Relaxed structures: CaSiO3

The amount of Pb in CaSiO3 was varied, by putting it in place of one Ca atom in cells of 70, 40 and 20 atoms. In each cell the atoms and the lattice relaxed.

CaSiO3 (Pm-3m), relaxed in AM05 (ABINIT):
{"group": "Pm-3m", "cell": {"a": 3.567}, "sites": [["Ca", "1a", 0, 0, 0], ["O", "3c", 0, 0.5, 0.5], ["Si", "1b", 0.5, 0.5, 0.5]]}

CaSiO3 (Pm-3m), relaxed in HISS+SOC (our DFT code):
{"group": "Pm-3m", "cell": {"a": 3.552}, "sites": [["Ca", "1a", 0, 0, 0], ["O", "3c", 0, 0.5, 0.5], ["Si", "1b", 0.5, 0.5, 0.5]]}

Pb substituting for Ca in CaSiO3 (Pm-3m), 7.14% Pb, relaxed in HSE06 (our DFT code):
{"group": "R-3", "cell": {"a": 13.386, "c": 12.394}, "sites": [["Ca", "3b", 0, 0, 0.5], ["Ca", "18f", 0.0471, 0.2379, 0.6661], ["Ca", "18f", 0.0484, 0.2384, 0.1667], ["O", "9d", 0, 0.5, 0.5], ["O", "9e", 0, 0.5, 0], ["O", "18f", 0.023, 0.6202, 0.8343], ["O", "18f", 0.0244, 0.1214, 0.8299], ["O", "18f", 0.0246, 0.1189, 0.3347], ["O", "18f", 0.0254, 0.6196, 0.3347], ["O", "18f", 0.0725, 0.8539, 0.0005], ["O", "18f", 0.0727, 0.8576, 0.5008], ["Pb", "3a", 0, 0, 0], ["Si", "6c", 0, 0, 0.2523], ["Si", "18f", 0.0473, 0.2378, 0.4165], ["Si", "18f", 0.0484, 0.2404, 0.9158]]}

Pb substituting for Ca in CaSiO3 (Pm-3m), 7.14% Pb, relaxed in PBEsol (our DFT code):
{"group": "R-3", "cell": {"a": 13.399, "c": 12.406}, "sites": [["Ca", "3b", 0, 0, 0.5], ["Ca", "18f", 0.0471, 0.2379, 0.6661], ["Ca", "18f", 0.0484, 0.2385, 0.1668], ["O", "9d", 0, 0.5, 0.5], ["O", "9e", 0, 0.5, 0], ["O", "18f", 0.023, 0.6203, 0.8344], ["O", "18f", 0.0245, 0.1216, 0.8297], ["O", "18f", 0.0247, 0.1189, 0.3348], ["O", "18f", 0.0255, 0.6197, 0.3349], ["O", "18f", 0.0727, 0.8537, 0.0005], ["O", "18f", 0.0728, 0.8576, 0.501], ["Pb", "3a", 0, 0, 0], ["Si", "6c", 0, 0, 0.2523], ["Si", "18f", 0.0473, 0.2379, 0.4165], ["Si", "18f", 0.0483, 0.2404, 0.9158]]}

Pb substituting for Ca in CaSiO3 (Pm-3m), 7.14% Pb, relaxed in r2SCAN (our DFT code):
{"group": "R-3", "cell": {"a": 13.402, "c": 12.408}, "sites": [["Ca", "3b", 0, 0, 0.5], ["Ca", "18f", 0.047, 0.2379, 0.6661], ["Ca", "18f", 0.0485, 0.2384, 0.1667], ["O", "9d", 0, 0.5, 0.5], ["O", "9e", 0, 0.5, 0], ["O", "18f", 0.023, 0.6203, 0.8344], ["O", "18f", 0.0245, 0.1215, 0.8298], ["O", "18f", 0.0246, 0.1189, 0.3348], ["O", "18f", 0.0255, 0.6197, 0.3348], ["O", "18f", 0.0726, 0.8537, 0.0005], ["O", "18f", 0.0727, 0.8576, 0.5008], ["Pb", "3a", 0, 0, 0], ["Si", "6c", 0, 0, 0.2524], ["Si", "18f", 0.0473, 0.2378, 0.4165], ["Si", "18f", 0.0484, 0.2405, 0.9157]]}

Pb substituting for Ca in CaSiO3 (Pm-3m), 7.14% Pb, relaxed in HISS+SOC (our DFT code):
{"group": "R-3", "cell": {"a": 13.33, "c": 12.341}, "sites": [["Ca", "3b", 0, 0, 0.5], ["Ca", "18f", 0.0471, 0.2379, 0.6661], ["Ca", "18f", 0.0484, 0.2384, 0.1667], ["O", "9d", 0, 0.5, 0.5], ["O", "9e", 0, 0.5, 0], ["O", "18f", 0.023, 0.6201, 0.8342], ["O", "18f", 0.0244, 0.1213, 0.83], ["O", "18f", 0.0245, 0.1189, 0.3346], ["O", "18f", 0.0253, 0.6196, 0.3346], ["O", "18f", 0.0725, 0.854, 0.0004], ["O", "18f", 0.0726, 0.8576, 0.5007], ["Pb", "3a", 0, 0, 0], ["Si", "6c", 0, 0, 0.2523], ["Si", "18f", 0.0473, 0.2378, 0.4165], ["Si", "18f", 0.0483, 0.2404, 0.9158]]}

Pb substituting for Ca in CaSiO3 (Pm-3m), 12.5% Pb, relaxed in HSE06 (our DFT code):
{"group": "Pm-3m", "cell": {"a": 7.171}, "sites": [["Ca", "1b", 0.5, 0.5, 0.5], ["Ca", "3c", 0, 0.5, 0.5], ["Ca", "3d", 0, 0, 0.5], ["O", "12i", 0, 0.2549, 0.2549], ["O", "12j", 0.2515, 0.2515, 0.5], ["Pb", "1a", 0, 0, 0], ["Si", "8g", 0.2521, 0.2521, 0.2521]]}

Pb substituting for Ca in CaSiO3 (Pm-3m), 12.5% Pb, relaxed in PBEsol (our DFT code):
{"group": "Pm-3m", "cell": {"a": 7.178}, "sites": [["Ca", "1b", 0.5, 0.5, 0.5], ["Ca", "3c", 0, 0.5, 0.5], ["Ca", "3d", 0, 0, 0.5], ["O", "12i", 0, 0.2551, 0.2551], ["O", "12j", 0.2515, 0.2515, 0.5], ["Pb", "1a", 0, 0, 0], ["Si", "8g", 0.2521, 0.2521, 0.2521]]}

Pb substituting for Ca in CaSiO3 (Pm-3m), 12.5% Pb, relaxed in r2SCAN (our DFT code):
{"group": "Pm-3m", "cell": {"a": 7.18}, "sites": [["Ca", "1b", 0.5, 0.5, 0.5], ["Ca", "3c", 0, 0.5, 0.5], ["Ca", "3d", 0, 0, 0.5], ["O", "12i", 0, 0.255, 0.255], ["O", "12j", 0.2516, 0.2516, 0.5], ["Pb", "1a", 0, 0, 0], ["Si", "8g", 0.2523, 0.2523, 0.2523]]}

Pb substituting for Ca in CaSiO3 (Pm-3m), 12.5% Pb, relaxed in HISS+SOC (our DFT code):
{"group": "Pm-3m", "cell": {"a": 7.14}, "sites": [["Ca", "1b", 0.5, 0.5, 0.5], ["Ca", "3c", 0, 0.5, 0.5], ["Ca", "3d", 0, 0, 0.5], ["O", "12i", 0, 0.2547, 0.2547], ["O", "12j", 0.2515, 0.2515, 0.5], ["Pb", "1a", 0, 0, 0], ["Si", "8g", 0.2521, 0.2521, 0.2521]]}

Pb substituting for Ca in CaSiO3 (Pm-3m), 25% Pb, relaxed in HSE06 (our DFT code):
{"group": "Im-3m", "cell": {"a": 7.205}, "sites": [["Ca", "6b", 0, 0, 0.5], ["O", "24h", 0, 0.2534, 0.2534], ["Pb", "2a", 0, 0, 0], ["Si", "8c", 0.25, 0.25, 0.25]]}

Pb substituting for Ca in CaSiO3 (Pm-3m), 25% Pb, relaxed in PBEsol (our DFT code):
{"group": "Im-3m", "cell": {"a": 7.213}, "sites": [["Ca", "6b", 0, 0, 0.5], ["O", "24h", 0, 0.2537, 0.2537], ["Pb", "2a", 0, 0, 0], ["Si", "8c", 0.25, 0.25, 0.25]]}

Pb substituting for Ca in CaSiO3 (Pm-3m), 25% Pb, relaxed in r2SCAN (our DFT code):
{"group": "Im-3m", "cell": {"a": 7.216}, "sites": [["Ca", "6b", 0, 0, 0.5], ["O", "24h", 0, 0.2535, 0.2535], ["Pb", "2a", 0, 0, 0], ["Si", "8c", 0.25, 0.25, 0.25]]}

Pb substituting for Ca in CaSiO3 (Pm-3m), 25% Pb, relaxed in AM05 (ABINIT):
{"group": "Im-3m", "cell": {"a": 7.207}, "sites": [["Ca", "6b", 0, 0, 0.5], ["O", "24h", 0, 0.2536, 0.2536], ["Pb", "2a", 0, 0, 0], ["Si", "8c", 0.25, 0.25, 0.25]]}

Pb substituting for Ca in CaSiO3 (Pm-3m), 25% Pb, relaxed in HISS+SOC (our DFT code):
{"group": "Im-3m", "cell": {"a": 7.174}, "sites": [["Ca", "6b", 0, 0, 0.5], ["O", "24h", 0, 0.2533, 0.2533], ["Pb", "2a", 0, 0, 0], ["Si", "8c", 0.25, 0.25, 0.25]]}
